Crystal record: Ta3V3N4 (P4mm)

This crystal was derived from Nb3W3N4 (P4mm; itself made from Ta3Mo3N4 by substitution) by replacing Nb by Ta, then replacing W by V.

Method
Structure relaxed by PBEsol in the program Quantum ESPRESSO. Also run on that structure: LAK (VASP). Relaxed separately: the machine-learned potential PET-OMat-S and PBE (VASP).

Computing times, on virtual CPUs of a shared server
Method | k-points | One run
PBEsol (Quantum ESPRESSO) | 10×10×3 | 2.5 min on 8 CPUs
PBE (VASP) | 10×10×3 | not given
LAK (VASP) | 10×10×3 | not given
PET-OMat-S | n/a | under 1 s on 1 CPU
One run is the wall time to compute the 10-atom cell from scratch, at fixed geometry with those k-points, plus any analysis of its bands, orbitals and charges, which differs between methods.

The density of states is a broadened average over interpolated bands, and can be 20% or more from the value at the Fermi level itself.

Structure
Tetragonal, P4mm (No. 99), with a = 3.000 Å, c = 11.915 Å
N 1b (1/2, 1/2, 0.3244), 1a (0, 0, 0.8309), 1a (0, 0, 0.1691), 1b (1/2, 1/2, 0.6723)
Ta 1a (0, 0, 0.6417), 1a (0, 0, 0.3504), 1b (1/2, 1/2, 0.8606)
V 1a (0, 0, 0.0073), 1b (1/2, 1/2, 0.4977), 1b (1/2, 1/2, 0.1454)

Stability
At 0 K, PET-OMat-S finds no imaginary vibration in a supercell of 40 atoms.

Properties
Formation energy (eV/atom): PBEsol gives −1.091, PET-OMat-S gives −0.942, PBE gives −0.921
Volume per atom (Å³): PBEsol gives 10.73, PET-OMat-S gives 11.14, PBE gives 11.08
Bulk modulus (GPa): PET-OMat-S gives 292
Density of states at E_F (states/eV per atom): PBEsol gives 0.46, LAK gives 0.39, PBE gives 0.48

It has no band gap in PBEsol, and the states at the Fermi level are mainly V d and Ta d.